Relaxed structures: TaNbC

In TaNbC, one Ta atom in 8 (site 1 of 2) was replaced by Sn or Hf. All runs used one cell of 24 atoms, in which the atoms and the lattice relaxed.

Sn substituting for Ta (site 1 of 2) in TaNbC (P2/m), 1 in 8, relaxed in PBE:
24
Lattice="-5.0113 -3.1405 0.0014 5.0113 -3.1405 -0.0014 -0.0062 3.1405 10.8496" pbc="T T T"
C 0.013 -3.141 0.02
Ta -1.226 -4.702 0.938
Ta -1.226 -1.579 0.938
Ta -3.721 -3.141 1.718
Ta 1.288 -3.141 1.831
C 0.061 -4.754 2.68
C 0.061 -1.527 2.68
Sn -1.621 -3.141 3.65
Ta -1.202 0 3.58
Ta 1.21 -1.629 4.527
Ta -3.802 -1.511 4.529
C 0.005 0 5.396
C 0.029 -3.141 5.485
Nb -1.235 -1.576 6.311
Nb 3.776 -1.564 6.31
Nb 1.243 0 7.214
Nb 1.259 -3.141 7.286
C 0.001 -1.566 8.146
C 0.001 1.566 8.146
Nb -1.228 0 9.045
Nb 3.768 0 9.053
Nb 1.252 -1.555 9.951
Nb 1.252 1.555 9.951
C 5.002 0 10.841

Hf substituting for Ta (site 1 of 2) in TaNbC (P2/m), 1 in 8, relaxed in PBE:
24
Lattice="-4.9962 -3.1414 -0.0117 4.9962 -3.1414 0.0117 0.0221 3.1414 10.8555" pbc="T T T"
C -4.992 -3.141 -0.005
C 0.011 -3.141 0.015
Ta -1.245 -4.709 0.905
Ta -1.245 -1.574 0.905
Ta -3.73 -3.141 1.774
Ta 1.284 -3.141 1.825
C 0.016 -4.733 2.698
C 0.016 -1.55 2.698
Hf -1.313 -3.141 3.617
Ta -1.254 0 3.616
Ta -3.756 -1.558 4.51
Ta 1.24 -1.584 4.522
C -0.001 0 5.414
C 0.02 -3.141 5.45
Nb -1.236 -1.567 6.341
Nb 3.76 -1.574 6.352
Nb 1.263 -3.141 7.25
Nb 1.264 0 7.218
C 0.024 -1.568 8.147
C 0.024 1.568 8.147
Nb -1.211 0 9.055
Nb 3.779 0 9.068
Nb 1.277 -1.565 9.953
Nb 1.277 1.565 9.953
